Relaxed structures: NiFe

In NiFe, every Fe atom was replaced by Mn or Pt. Each began in the structure of NiFe, and the atoms and the lattice relaxed within its symmetry.

NiFe (P4/mmm), spin-polarized, relaxed in RPBE (Quantum ESPRESSO):
{"group": "P4/mmm", "cell": {"a": 2.546, "c": 3.606}, "sites": [["Fe", "1a", 0, 0, 0], ["Ni", "1d", 0.5, 0.5, 0.5]]}

NiFe (P4/mmm), spin-polarized, relaxed in PBE (CP2K):
{"group": "P4/mmm", "cell": {"a": 2.532, "c": 3.583}, "sites": [["Fe", "1a", 0, 0, 0], ["Ni", "1d", 0.5, 0.5, 0.5]]}

NiPt (P4/mmm), spin-polarized, relaxed in RPBE (Quantum ESPRESSO):
{"group": "P4/mmm", "cell": {"a": 2.733, "c": 3.669}, "sites": [["Ni", "1d", 0.5, 0.5, 0.5], ["Pt", "1a", 0, 0, 0]]}

NiPt (P4/mmm), spin-polarized, relaxed in PBE (CP2K):
{"group": "P4/mmm", "cell": {"a": 2.723, "c": 3.644}, "sites": [["Ni", "1d", 0.5, 0.5, 0.5], ["Pt", "1a", 0, 0, 0]]}

NiPt (P4/mmm), held on the lattice of NiFe, spin-polarized, relaxed in PBEsol (VASP):
{"group": "P4/mmm", "cell": {"a": 2.468, "c": 3.535}, "sites": [["Ni", "1d", 0.5, 0.5, 0.5], ["Pt", "1a", 0, 0, 0]]}

NiPt (P4/mmm), held on the lattice of NiFe, spin-polarized, relaxed in RPBE (Quantum ESPRESSO) (doubtful):
{"group": "P4/mmm", "cell": {"a": 2.546, "c": 3.606}, "sites": [["Ni", "1d", 0.5, 0.5, 0.5], ["Pt", "1a", 0, 0, 0]]}

NiPt (P4/mmm), held on the lattice of NiFe, spin-polarized, relaxed in r2SCAN (VASP) (doubtful):
{"group": "P4/mmm", "cell": {"a": 2.509, "c": 3.54}, "sites": [["Ni", "1d", 0.5, 0.5, 0.5], ["Pt", "1a", 0, 0, 0]]}
